Relaxed structures from a DFT study of C on N's site in Ta3N5 (Cmcm)

They can include metastable forms and reference structures, such as a clean host or a free molecule. Learned potentials proposed many of the starting structures, and made any amorphous part.

A periodic cell (CN49Ta30, charge +2, atomic moments summing to 0.6 μB), relaxed in r2SCAN:
80
Lattice="0 -10.2616 0 0 0 10.2984 -9.6807 -5.1308 0" pbc="T T T"
Ta -9.678 -6.73 0.501
Ta -7.707 -11.625 0.62
Ta -3.872 -11.63 0.632
Ta -5.805 -6.501 0.629
Ta -1.966 -6.494 0.624
N -5.797 -12.239 0.761
N -7.733 -7.123 0.769
N -3.884 -7.111 0.761
N 0 -7.046 0.758
N -1.947 -1.995 0.763
N -7.692 -9.778 1.203
N -3.863 -9.779 1.246
N -5.814 -4.649 1.244
N -1.986 -4.646 1.205
C -0.005 -9.902 1.551
N -0.003 -2.577 2.538
N -7.731 -12.602 2.595
Ta -7.733 -8.284 2.574
Ta -3.889 -8.228 2.587
Ta -0.004 -8.033 2.575
N -5.793 -7.565 2.586
N -1.951 -7.457 2.593
Ta -1.965 -3.154 2.575
Ta -5.81 -3.1 2.591
N -3.89 -2.432 2.585
N 0 -10.051 2.91
N -7.757 -9.8 3.938
N -3.858 -9.763 3.937
N -1.924 -4.667 3.94
N -5.823 -4.632 3.94
N -7.743 -7.087 4.341
N -1.937 -1.956 4.346
N -5.806 -12.222 4.415
N -3.876 -7.094 4.412
Ta -9.678 -6.555 4.417
Ta -3.859 -11.617 4.526
N -0.002 -7.262 4.501
Ta -5.814 -6.488 4.532
Ta -7.713 -11.644 4.575
Ta -1.964 -6.514 4.57
Ta -7.748 -8.897 5.768
Ta -3.893 -8.888 5.778
N -9.677 -8.2 5.81
Ta -5.79 -3.759 5.784
Ta -1.937 -3.764 5.769
N -5.822 -8.285 5.917
N -3.855 -3.156 5.915
N -7.718 -13.42 5.962
N -1.96 -8.283 5.961
Ta -0.002 -8.724 6.063
N -0.002 -0.398 6.136
N -7.762 -10.731 6.402
N -3.872 -10.738 6.376
N -5.795 -5.609 6.379
N -1.922 -5.599 6.402
N -5.786 -12.933 7.749
Ta -3.841 -12.253 7.719
N -7.773 -7.792 7.702
Ta -9.67 -7.061 7.658
Ta -5.82 -7.127 7.723
N -1.901 -2.659 7.704
Ta -7.665 -12.268 7.778
N 0 -7.851 7.816
N -3.887 -7.807 7.751
Ta -2.001 -7.133 7.775
N -7.717 -10.742 9.074
N -3.864 -10.746 9.088
N -9.673 -5.6 9.083
N -5.822 -5.614 9.087
N -1.967 -5.612 9.075
N -9.678 -8.28 9.473
N -5.809 -8.295 9.527
N -3.87 -3.167 9.526
N -7.754 -13.439 9.575
N -1.924 -8.312 9.577
Ta -7.703 -8.898 9.665
Ta -3.872 -8.905 9.705
Ta -5.81 -3.774 9.706
Ta -1.984 -3.767 9.665
Ta -0.004 -8.925 9.886

A periodic cell (CN49Ta30, charge +5), relaxed in r2SCAN:
80
Lattice="0 -10.2616 0 0 0 10.2984 -9.6807 -5.1308 0" pbc="T T T"
Ta -9.495 -6.8 0.526
Ta -7.783 -11.677 0.62
Ta -5.719 -6.471 0.598
N -9.675 -12.483 0.732
N -5.847 -12.182 0.744
Ta -4.037 -11.588 0.67
N -7.678 -7.034 0.738
Ta -1.912 -6.566 0.652
N -3.834 -7.111 0.754
N -1.852 -4.6 1.121
N -7.779 -9.8 1.183
N -4.16 -9.737 1.21
N -5.767 -4.63 1.193
N -1.788 -10.856 1.268
C -1.046 -9.97 1.541
N -3.762 -2.483 2.41
N -0.049 -2.524 2.435
N -7.718 -12.749 2.56
Ta -7.725 -8.321 2.597
Ta -3.929 -8.252 2.577
N -5.829 -7.56 2.55
N -1.947 -7.531 2.577
Ta -5.771 -3.154 2.57
Ta -9.668 -13.337 2.696
Ta -1.928 -3.326 2.684
N -9.579 -14.938 3.868
N -7.726 -9.809 3.918
N -3.802 -9.791 3.906
N -5.747 -4.657 3.914
N -1.927 -4.71 3.964
N -5.733 -12.236 4.333
N -7.777 -7.141 4.341
N -9.656 -12.248 4.376
N -3.902 -7.118 4.391
N -1.908 -2.021 4.379
Ta -7.66 -11.659 4.526
Ta -3.812 -11.624 4.55
Ta -5.836 -6.514 4.522
Ta -0.001 -1.409 4.541
Ta -1.973 -6.58 4.562
Ta -9.627 -14.014 5.737
Ta -3.897 -8.9 5.741
Ta -5.743 -3.783 5.743
Ta -7.747 -8.915 5.762
Ta -1.925 -3.779 5.821
N -7.692 -13.428 5.896
N -9.67 -8.274 5.927
N -5.83 -8.293 5.903
N -1.917 -8.317 5.874
N -3.83 -3.162 5.934
N -7.691 -10.765 6.354
N -3.854 -10.749 6.36
N -5.856 -5.619 6.355
N -1.963 -5.647 6.373
N -0.001 -0.476 6.353
N -9.653 -13.007 7.678
N -5.729 -12.929 7.748
Ta -7.624 -12.282 7.687
Ta -3.802 -12.224 7.743
N -3.895 -7.855 7.699
N -7.776 -7.822 7.746
Ta -2.003 -7.202 7.668
Ta -9.651 -7.08 7.693
Ta -5.825 -7.141 7.698
N -1.885 -2.725 7.735
N -2.004 -5.71 9.031
N -7.776 -10.781 9.05
N -3.735 -10.743 9.106
N -5.71 -5.607 9.051
N -9.628 -5.585 9.218
Ta -9.657 -13.913 9.416
N -7.697 -13.447 9.52
N -5.82 -8.288 9.519
N -1.94 -8.273 9.53
Ta -1.981 -3.924 9.524
Ta -7.689 -8.965 9.634
Ta -5.757 -3.767 9.637
N -3.779 -3.108 9.647
N -0.043 -3.149 9.63
Ta -3.894 -8.882 9.664

A periodic cell (CN49Ta30, charge +4, atomic moments summing to 0.6 μB), relaxed in r2SCAN:
80
Lattice="0 -10.2616 0 0 0 10.2984 -9.6807 -5.1308 0" pbc="T T T"
Ta -9.51 -6.728 0.536
Ta -7.76 -11.683 0.633
Ta -1.911 -6.56 0.649
Ta -5.733 -6.467 0.601
N -9.679 -12.48 0.727
Ta -3.961 -11.576 0.683
N -3.837 -7.109 0.742
N -5.82 -12.168 0.763
N -7.678 -7.028 0.762
N -1.861 -4.606 1.131
N -7.773 -9.8 1.187
N -4.204 -9.718 1.197
N -5.757 -4.627 1.198
N -1.838 -10.923 1.28
C -1.034 -10.038 1.508
N -3.759 -2.491 2.437
N -0.027 -2.53 2.461
N -7.734 -12.769 2.551
Ta -7.727 -8.31 2.586
Ta -3.924 -8.252 2.564
N -5.814 -7.545 2.561
N -1.956 -7.49 2.58
Ta -5.778 -3.14 2.563
Ta -0.035 -8.255 2.65
Ta -1.914 -3.312 2.681
N -9.606 -14.958 3.869
N -7.729 -9.813 3.914
N -3.799 -9.791 3.904
N -5.751 -4.655 3.916
N -1.915 -4.704 3.961
N -5.745 -12.23 4.329
N -7.764 -7.145 4.348
N -9.664 -12.274 4.355
N -3.894 -7.12 4.399
N -1.909 -2.021 4.388
Ta -7.683 -11.668 4.511
Ta -3.816 -11.631 4.539
Ta -9.674 -6.555 4.533
Ta -5.825 -6.514 4.518
Ta -1.963 -6.575 4.555
Ta -9.632 -14.025 5.723
Ta -3.893 -8.897 5.739
Ta -5.75 -3.784 5.739
Ta -7.746 -8.921 5.755
Ta -1.927 -3.782 5.818
N -7.698 -13.433 5.897
N -9.669 -8.29 5.923
N -5.827 -8.296 5.908
N -1.916 -8.318 5.883
N -3.835 -3.161 5.932
N -7.705 -10.773 6.348
N -9.674 -5.616 6.347
N -3.863 -10.748 6.357
N -5.85 -5.615 6.358
N -1.962 -5.647 6.375
N -9.65 -13.015 7.686
Ta -7.632 -12.279 7.689
Ta -3.802 -12.221 7.744
N -7.778 -7.831 7.743
N -3.896 -7.84 7.701
Ta -1.996 -7.2 7.677
Ta -9.65 -7.088 7.694
Ta -5.827 -7.139 7.701
N -1.891 -2.721 7.729
N -5.734 -12.919 7.751
N -1.968 -5.695 9.032
N -7.778 -10.777 9.054
N -3.698 -10.739 9.111
N -5.719 -5.598 9.053
N -9.609 -5.589 9.172
Ta -9.656 -13.923 9.429
N -7.693 -13.445 9.532
N -5.833 -8.285 9.515
N -1.941 -8.28 9.527
Ta -1.965 -3.903 9.537
Ta -7.709 -8.957 9.641
Ta -5.75 -3.757 9.648
N -3.779 -3.099 9.646
N -0.049 -3.123 9.642
Ta -3.903 -8.878 9.671

A periodic cell (CN49Ta30, charge -1), relaxed in r2SCAN:
80
Lattice="0 -10.2616 0 0 0 10.2984 -9.6807 -5.1308 0" pbc="T T T"
Ta -7.72 -11.632 0.616
Ta -3.857 -11.633 0.613
Ta -9.68 -6.475 0.591
Ta -5.821 -6.502 0.612
Ta -1.955 -6.504 0.621
C 0 -7.083 0.738
N -5.782 -12.264 0.756
N -7.753 -7.098 0.757
N -3.904 -7.134 0.759
N -1.931 -1.966 0.754
N -7.722 -9.774 1.222
N -3.87 -9.788 1.23
N -5.812 -4.658 1.228
N -1.956 -4.645 1.221
N -0.012 -9.788 1.257
Ta -0.014 -8.203 2.514
N -7.724 -12.701 2.591
Ta -7.768 -8.244 2.572
Ta -3.896 -8.243 2.572
N -5.827 -7.554 2.58
N -1.97 -7.566 2.589
Ta -5.814 -3.113 2.569
Ta -1.944 -3.115 2.569
N -3.867 -2.426 2.579
N -0.006 -2.446 2.579
N -9.669 -14.905 3.934
N -7.742 -9.781 3.922
N -3.883 -9.781 3.923
N -1.937 -4.65 3.921
N -5.795 -4.65 3.922
N -5.802 -12.233 4.392
N -7.751 -7.101 4.39
N -3.884 -7.104 4.393
N -0.003 -7.085 4.379
N -1.935 -1.971 4.389
Ta -7.746 -11.637 4.526
Ta -3.868 -11.632 4.53
Ta -5.813 -6.5 4.527
Ta -1.934 -6.505 4.526
Ta -0.001 -1.357 4.522
Ta -9.678 -14.025 5.752
Ta -7.75 -8.895 5.763
Ta -3.874 -8.89 5.765
Ta -5.801 -3.761 5.763
Ta -1.927 -3.763 5.762
N -7.736 -13.423 5.906
N -9.676 -8.297 5.915
N -5.809 -8.294 5.908
N -1.933 -8.293 5.905
N -3.862 -3.163 5.91
N -7.744 -10.745 6.37
N -3.864 -10.743 6.372
N -5.816 -5.612 6.372
N -1.937 -5.613 6.369
N -0.004 -0.479 6.375
N -5.791 -12.962 7.715
N -9.672 -12.94 7.724
Ta -7.723 -12.282 7.718
Ta -3.849 -12.28 7.722
N -7.739 -7.822 7.717
N -3.871 -7.834 7.712
Ta -5.796 -7.15 7.72
Ta -1.923 -7.151 7.719
Ta -9.663 -7.135 7.732
N -1.923 -2.693 7.718
N -7.705 -10.744 9.062
N -3.875 -10.748 9.071
N -9.671 -5.61 9.08
N -5.793 -5.618 9.069
N -1.966 -5.615 9.061
N -7.722 -13.439 9.516
N -9.677 -8.313 9.53
N -5.811 -8.296 9.523
N -1.953 -8.305 9.512
N -3.858 -3.167 9.526
Ta -9.68 -13.961 9.716
Ta -7.747 -8.902 9.678
Ta -3.881 -8.891 9.686
Ta -5.796 -3.761 9.68
Ta -1.93 -3.775 9.675

A periodic cell (CN49Ta30, charge +1), relaxed in r2SCAN:
80
Lattice="0 -10.2616 0 0 0 10.2984 -9.6807 -5.1308 0" pbc="T T T"
Ta -7.748 -11.756 0.614
Ta -3.853 -11.631 0.645
Ta -1.928 -6.626 0.622
Ta -5.822 -6.5 0.63
Ta -9.676 -6.326 0.613
N -5.843 -12.239 0.748
C -0.004 -7.783 0.758
N -3.838 -7.108 0.755
N -7.771 -7.018 0.795
N -1.908 -1.892 0.789
N -9.676 -14.461 1.034
N -7.87 -9.838 1.238
N -3.88 -9.774 1.227
N -1.819 -4.703 1.241
N -5.808 -4.646 1.222
N -7.739 -12.652 2.641
Ta -7.782 -8.258 2.552
Ta -3.892 -8.242 2.598
N -5.813 -7.585 2.557
N -1.946 -7.507 2.645
Ta -5.812 -3.113 2.594
Ta -1.918 -3.128 2.554
N -3.872 -2.449 2.55
N -0.003 -2.394 2.575
Ta -0.011 -8.192 2.807
N -7.743 -9.771 3.924
N -3.864 -9.773 3.929
N -0.007 -9.788 3.927
N -5.81 -4.643 3.926
N -1.93 -4.639 3.928
N -5.782 -12.226 4.397
N -7.752 -7.106 4.369
N -3.901 -7.093 4.402
N -1.933 -1.974 4.37
Ta -7.7 -11.599 4.54
Ta -3.854 -11.629 4.543
N -0.001 -7.038 4.49
Ta -5.825 -6.499 4.539
Ta -1.98 -6.468 4.543
Ta 0.001 -1.405 4.546
Ta -7.733 -8.875 5.765
Ta -3.883 -8.896 5.77
Ta -0.002 -8.891 5.796
Ta -5.795 -3.767 5.766
Ta -1.95 -3.743 5.768
N -7.725 -13.429 5.923
N -5.817 -8.277 5.908
N -1.949 -8.297 5.923
N -3.861 -3.144 5.91
N 0.001 -3.143 5.892
N -7.657 -10.713 6.381
N -3.843 -10.743 6.377
N -9.674 -5.607 6.39
N -5.843 -5.614 6.377
N -2.036 -5.58 6.386
N -9.679 -12.847 7.616
N -5.753 -12.928 7.718
Ta -3.824 -12.279 7.744
Ta -7.648 -12.239 7.69
N -7.764 -7.874 7.734
N -3.92 -7.801 7.716
Ta -9.67 -7.19 7.728
Ta -5.836 -7.151 7.737
Ta -2.013 -7.104 7.697
N -1.91 -2.739 7.738
N -7.813 -10.767 9.096
N -3.881 -10.755 9.079
N -5.782 -5.625 9.078
N -1.861 -5.635 9.101
N -0.011 -0.535 9.059
Ta -0.001 -8.881 9.267
N -7.713 -13.471 9.422
N -1.967 -8.336 9.423
N -5.844 -8.301 9.568
N -9.677 -8.196 9.637
N -3.835 -3.171 9.575
Ta -7.78 -8.934 9.726
Ta -3.901 -8.91 9.676
Ta -5.782 -3.777 9.673
Ta -1.904 -3.799 9.729

A periodic cell (CN49Ta30, charge +3), relaxed in r2SCAN:
80
Lattice="0 -10.2616 0 0 0 10.2984 -9.6807 -5.1308 0" pbc="T T T"
Ta -2.059 -6.723 0.527
Ta -3.885 -11.69 0.634
Ta -5.863 -6.478 0.598
Ta -0.029 -1.44 0.621
Ta -7.785 -11.629 0.665
N -7.779 -7.083 0.729
N -1.95 -2.263 0.734
N -5.816 -12.195 0.783
N -3.921 -7.07 0.753
N -3.841 -9.812 1.201
N -0.074 -9.797 1.177
N -7.43 -9.704 1.179
N -5.846 -4.638 1.215
C -0.004 -5.719 1.35
N -0.992 -5.004 1.464
N -7.845 -12.76 2.493
Ta -7.689 -8.258 2.534
N -1.932 -7.636 2.505
Ta -0.044 -8.401 2.626
Ta -3.892 -8.294 2.576
N -9.664 -7.524 2.581
N -5.803 -7.535 2.558
Ta -5.847 -3.118 2.56
N -3.874 -2.476 2.579
Ta -1.903 -3.113 2.683
N -7.8 -9.785 3.903
N -3.887 -9.804 3.916
N -0.042 -9.815 3.945
N -2.024 -4.68 3.886
N -5.833 -4.646 3.92
N -5.867 -12.223 4.342
N -7.724 -7.11 4.396
N -3.867 -7.135 4.36
N -0.036 -7.135 4.38
N -1.946 -2.001 4.355
Ta -3.934 -11.655 4.503
Ta -7.804 -11.628 4.527
Ta -9.637 -6.548 4.536
Ta -5.799 -6.501 4.518
Ta -1.953 -6.548 4.529
Ta -7.726 -8.896 5.739
Ta -5.856 -3.771 5.744
Ta -1.976 -3.757 5.739
Ta -3.876 -8.915 5.756
Ta -0.012 -8.904 5.795
N -7.78 -13.417 5.921
N -5.79 -8.292 5.909
N -1.948 -8.277 5.92
N -3.907 -3.166 5.897
N -0.014 -3.176 5.89
N -3.913 -10.762 6.352
N -7.76 -10.745 6.362
N -9.647 -5.63 6.365
N -5.789 -5.607 6.362
N -1.934 -5.609 6.36
N -5.875 -12.917 7.736
Ta -3.972 -12.27 7.695
Ta -7.803 -12.238 7.734
N -0.04 -7.855 7.73
N -7.714 -7.813 7.695
N -3.837 -7.83 7.744
Ta -9.598 -7.169 7.675
Ta -5.775 -7.13 7.702
Ta -1.946 -7.095 7.691
N -1.959 -2.723 7.683
N -0.025 -0.536 9.047
N -7.961 -10.751 9.111
N -3.864 -10.775 9.063
N -5.853 -5.595 9.062
N -2.026 -5.585 9.182
Ta -1.947 -3.65 9.414
N -9.667 -8.298 9.495
N -5.79 -8.293 9.511
N -3.917 -3.177 9.51
Ta -9.668 -14.12 9.604
N -7.812 -13.38 9.612
N -1.9 -8.268 9.628
Ta -7.721 -8.898 9.676
Ta -3.922 -8.949 9.656
Ta -5.856 -3.749 9.678

A periodic cell (CN49Ta30, atomic moments summing to 0.7 μB), relaxed in r2SCAN:
80
Lattice="0 -10.2616 0 0 0 10.2984 -9.6807 -5.1308 0" pbc="T T T"
Ta -7.689 -11.619 0.614
Ta -3.85 -11.633 0.617
Ta -9.678 -6.485 0.624
Ta -5.824 -6.499 0.611
Ta -1.984 -6.494 0.612
C -9.679 -12.197 0.732
N -5.774 -12.265 0.756
N -7.752 -7.097 0.762
N -3.906 -7.137 0.755
N -1.927 -1.97 0.762
N -9.676 -14.892 1.23
N -7.76 -9.773 1.222
N -3.856 -9.787 1.228
N -5.818 -4.656 1.228
N -1.921 -4.646 1.22
N -7.728 -12.689 2.584
Ta -7.753 -8.24 2.578
Ta -3.884 -8.248 2.58
Ta -0.007 -8.215 2.558
N -5.816 -7.564 2.579
N -1.957 -7.556 2.585
Ta -5.812 -3.118 2.576
Ta -1.94 -3.111 2.58
N -3.867 -2.434 2.577
N -0.001 -2.421 2.576
N -9.674 -14.915 3.935
N -7.734 -9.78 3.919
N -3.874 -9.783 3.924
N -5.793 -4.651 3.925
N -1.927 -4.651 3.917
N -5.803 -12.234 4.392
N -7.747 -7.102 4.39
N -3.879 -7.104 4.395
N 0 -7.09 4.382
N -1.935 -1.974 4.388
Ta -7.738 -11.632 4.527
Ta -3.87 -11.631 4.53
Ta -9.678 -6.497 4.525
Ta -5.808 -6.5 4.528
Ta -1.937 -6.502 4.527
Ta -7.744 -8.895 5.762
Ta -3.872 -8.895 5.77
Ta 0.001 -8.896 5.752
Ta -5.805 -3.764 5.768
Ta -1.937 -3.765 5.764
N -7.741 -13.421 5.91
N -9.678 -8.298 5.909
N -5.807 -8.297 5.911
N -1.931 -8.292 5.907
N -3.868 -3.167 5.909
N -7.748 -10.744 6.37
N -3.865 -10.747 6.374
N -5.823 -5.615 6.373
N -1.946 -5.614 6.369
N -0.004 -0.479 6.38
N -5.799 -12.965 7.722
N -9.677 -12.948 7.729
Ta -7.729 -12.277 7.714
Ta -3.859 -12.28 7.721
N -7.743 -7.827 7.714
N -3.872 -7.839 7.718
Ta -9.67 -7.15 7.701
Ta -5.8 -7.152 7.717
Ta -1.931 -7.147 7.716
N -1.93 -2.701 7.715
N -3.881 -10.75 9.072
N -7.697 -10.738 9.061
N -5.796 -5.618 9.072
N -1.979 -5.609 9.059
N -0.002 -0.486 9.073
N -7.736 -13.433 9.528
N -9.678 -8.275 9.534
N -5.817 -8.296 9.525
N -1.943 -8.301 9.525
N -3.859 -3.167 9.532
Ta -7.747 -8.893 9.666
Ta -3.885 -8.896 9.682
Ta -0.003 -8.886 9.658
Ta -5.799 -3.762 9.68
Ta -1.937 -3.764 9.668

A periodic cell (CN49Ta30, charge +2, atomic moments summing to 0.6 μB), relaxed in r2SCAN:
80
Lattice="0 -10.2616 0 0 0 10.2984 -9.6807 -5.1308 0" pbc="T T T"
Ta -7.525 -11.477 0.457
Ta -3.807 -11.609 0.56
Ta -9.677 -6.506 0.64
Ta -5.782 -6.499 0.61
N -7.739 -7.068 0.733
Ta -1.871 -6.555 0.673
N -5.732 -12.233 0.846
N -3.839 -7.085 0.768
N -1.928 -1.983 0.793
C -9.425 -12.023 1.172
N -3.877 -9.785 1.218
N -0.002 -9.763 1.194
N -7.565 -9.694 1.165
N -5.82 -4.651 1.197
N -1.88 -4.672 1.236
N -8.42 -12.412 2.085
Ta -5.597 -3.139 2.544
Ta -3.942 -8.288 2.577
Ta -7.733 -8.235 2.554
N -2.032 -7.628 2.604
N -9.659 -7.548 2.579
N -5.82 -7.521 2.569
Ta -1.859 -3.187 2.584
N -3.804 -2.591 2.611
Ta -0.254 -8.436 2.691
N -7.812 -9.765 3.888
N -3.878 -9.809 3.929
N -5.794 -4.662 3.919
N -0.023 -9.855 4.009
N -1.888 -4.679 3.956
N -5.939 -12.216 4.179
N -0.04 -7.166 4.42
N -7.743 -7.124 4.412
N -3.884 -7.133 4.412
N -1.966 -1.98 4.395
Ta -3.906 -11.651 4.548
Ta -5.805 -6.506 4.53
Ta -7.843 -11.58 4.569
Ta -1.964 -6.515 4.591
Ta -0.019 -1.439 4.589
Ta -7.735 -8.849 5.743
Ta -5.848 -3.793 5.744
Ta -3.868 -8.905 5.771
Ta -0.006 -8.92 5.832
Ta -1.973 -3.769 5.785
N -7.753 -13.416 5.912
N -5.796 -8.291 5.926
N -3.916 -3.157 5.883
N -0.014 -3.183 5.923
N -1.94 -8.32 5.954
N -7.758 -10.742 6.318
N -3.944 -10.77 6.361
N -5.826 -5.608 6.373
N -1.987 -5.623 6.407
N -0.013 -0.515 6.414
N -9.664 -12.973 7.733
N -5.814 -12.957 7.718
Ta -7.723 -12.269 7.711
Ta -3.883 -12.293 7.717
N -7.735 -7.814 7.705
Ta -5.773 -7.143 7.718
N -1.957 -2.729 7.717
Ta -0.021 -2.049 7.721
N -3.84 -7.838 7.752
Ta -1.908 -7.14 7.761
N -7.71 -10.648 8.957
N -5.801 -5.603 9.048
N -3.821 -10.733 9.064
N -9.677 -5.625 9.061
N -1.871 -5.634 9.113
N -7.733 -13.36 9.547
N -5.769 -8.252 9.534
N -3.87 -3.171 9.537
N -0.009 -3.132 9.549
Ta -9.634 -14.083 9.626
Ta -7.731 -8.783 9.622
N -1.863 -8.269 9.612
Ta -3.84 -8.853 9.675
Ta -5.806 -3.781 9.665
Ta -1.937 -3.784 9.7

A periodic cell (CN49Ta30, charge +5), relaxed in r2SCAN:
80
Lattice="0 -10.2616 0 0 0 10.2984 -9.6807 -5.1308 0" pbc="T T T"
Ta -2.134 -6.744 0.548
Ta -3.826 -11.673 0.634
Ta -7.595 -11.609 0.637
Ta -5.901 -6.481 0.607
Ta -0.024 -1.434 0.644
N -3.943 -7.022 0.749
N -1.939 -2.232 0.74
N -5.764 -12.185 0.76
N -7.787 -7.114 0.751
N -0.063 -9.733 1.133
N -7.74 -9.754 1.222
N -3.833 -9.795 1.188
C -0.039 -5.603 1.207
N -5.858 -4.634 1.203
N -0.994 -4.904 1.425
N -7.842 -12.748 2.432
N -1.878 -7.625 2.442
N -5.802 -7.589 2.55
Ta -3.899 -8.314 2.593
Ta -7.736 -8.231 2.601
N -9.677 -7.526 2.578
Ta -5.845 -3.148 2.577
N -3.886 -2.476 2.576
Ta -0.006 -8.443 2.684
Ta -1.935 -3.09 2.706
N -7.776 -9.785 3.911
N -3.878 -9.805 3.92
N -5.833 -4.66 3.918
N -2.026 -4.673 3.88
N -0.026 -9.83 3.966
N -5.876 -12.242 4.344
N -3.845 -7.137 4.34
N -7.724 -7.106 4.397
N -0.025 -7.144 4.383
N -1.955 -1.99 4.367
Ta -3.95 -11.657 4.517
Ta -7.797 -11.627 4.543
Ta -5.779 -6.516 4.523
Ta -1.937 -6.539 4.532
Ta -9.647 -6.561 4.572
Ta -7.716 -8.904 5.749
Ta -5.859 -3.784 5.749
Ta -1.984 -3.761 5.744
Ta -3.867 -8.918 5.763
Ta -0.017 -8.896 5.822
N -7.779 -13.425 5.929
N -5.784 -8.292 5.91
N -1.949 -8.27 5.927
N -3.912 -3.166 5.898
N -0.012 -3.179 5.882
N -7.771 -10.751 6.359
N -3.929 -10.764 6.356
N -9.67 -5.636 6.376
N -5.78 -5.624 6.359
N -1.926 -5.61 6.352
N -5.874 -12.944 7.744
Ta -3.973 -12.28 7.693
Ta -7.785 -12.243 7.729
N -7.72 -7.846 7.706
N -0.043 -7.846 7.734
Ta -9.617 -7.191 7.666
Ta -5.771 -7.137 7.705
Ta -1.946 -7.075 7.701
N -1.962 -2.741 7.687
N -3.838 -7.829 7.763
N -9.67 -5.694 9.031
N -3.836 -10.777 9.059
N -7.791 -10.741 9.088
N -5.892 -5.61 9.06
N -2.018 -5.584 9.186
Ta -1.964 -3.657 9.427
Ta -9.656 -14.174 9.542
N -9.675 -8.265 9.509
N -5.805 -8.304 9.548
N -3.916 -3.182 9.519
N -7.836 -13.361 9.639
Ta -3.924 -8.957 9.631
Ta -7.747 -8.872 9.62
N -1.884 -8.252 9.662
Ta -5.854 -3.772 9.662

A periodic cell (CN49Ta30, charge +4, atomic moments summing to 0.6 μB), relaxed in r2SCAN:
80
Lattice="0 -10.2616 0 0 0 10.2984 -9.6807 -5.1308 0" pbc="T T T"
Ta -2.097 -6.737 0.531
Ta -3.858 -11.685 0.634
Ta -5.881 -6.478 0.601
Ta -0.029 -1.438 0.636
Ta -7.68 -11.598 0.666
N -7.785 -7.094 0.741
N -1.948 -2.249 0.74
N -5.792 -12.196 0.771
N -3.933 -7.049 0.751
N -3.842 -9.805 1.194
N -0.067 -9.762 1.152
N -7.472 -9.718 1.195
N -5.855 -4.635 1.209
C -0.025 -5.681 1.305
N -0.996 -4.965 1.438
N -7.845 -12.752 2.463
N -1.912 -7.637 2.475
Ta -3.894 -8.304 2.583
Ta -7.705 -8.243 2.567
N -9.669 -7.525 2.581
N -5.802 -7.55 2.556
Ta -5.847 -3.134 2.569
N -3.881 -2.475 2.578
Ta -0.029 -8.426 2.66
Ta -1.919 -3.101 2.697
N -7.799 -9.785 3.907
N -3.884 -9.804 3.917
N -2.025 -4.677 3.881
N -5.833 -4.65 3.919
N -0.042 -9.823 3.955
N -5.874 -12.231 4.344
N -7.723 -7.107 4.393
N -3.857 -7.136 4.351
N -0.032 -7.139 4.382
N -1.951 -1.995 4.361
Ta -3.943 -11.655 4.508
Ta -7.802 -11.628 4.537
Ta -5.789 -6.506 4.519
Ta -1.947 -6.544 4.528
Ta -9.64 -6.557 4.554
Ta -7.721 -8.899 5.743
Ta -5.858 -3.776 5.749
Ta -1.981 -3.76 5.742
Ta -3.873 -8.915 5.759
Ta -0.014 -8.9 5.81
N -7.78 -13.419 5.927
N -5.788 -8.292 5.907
N -1.948 -8.275 5.92
N -3.91 -3.167 5.898
N -0.014 -3.175 5.885
N -3.921 -10.763 6.353
N -7.76 -10.746 6.362
N -9.65 -5.633 6.37
N -5.785 -5.614 6.36
N -1.934 -5.61 6.354
N -5.875 -12.926 7.739
Ta -3.973 -12.276 7.693
Ta -7.797 -12.241 7.735
N -0.044 -7.852 7.73
N -7.717 -7.83 7.701
N -3.839 -7.833 7.749
Ta -9.606 -7.179 7.67
Ta -5.775 -7.133 7.702
Ta -1.95 -7.087 7.692
N -1.958 -2.738 7.687
N -0.015 -0.548 9.039
N -3.853 -10.778 9.059
N -7.919 -10.745 9.108
N -5.869 -5.602 9.059
N -2.024 -5.588 9.18
Ta -1.957 -3.658 9.424
N -9.671 -8.277 9.508
N -5.798 -8.294 9.522
N -3.916 -3.18 9.514
Ta -9.662 -14.147 9.571
N -7.82 -13.374 9.617
Ta -3.927 -8.956 9.642
N -1.898 -8.265 9.639
Ta -7.734 -8.883 9.651
Ta -5.859 -3.76 9.67
